Relaxed structures: BaB12Si

In BaB12Si, every Ba atom was replaced by K, Ca, Sr or La. Each began in the structure of BaB12Si, and the atoms and the lattice relaxed within its symmetry.

CaB12Si (P4/mmm), held on the lattice of BaB12Si, relaxed in PBEsol (GPAW):
{"group": "P4/mmm", "cell": {"a": 4.185, "c": 8.352}, "sites": [["B", "2h", 0.5, 0.5, 0.1004], ["B", "2h", 0.5, 0.5, 0.3988], ["B", "8t", 0.2018, 0.5, 0.2493], ["Ca", "1b", 0, 0, 0.5], ["Si", "1a", 0, 0, 0]]}
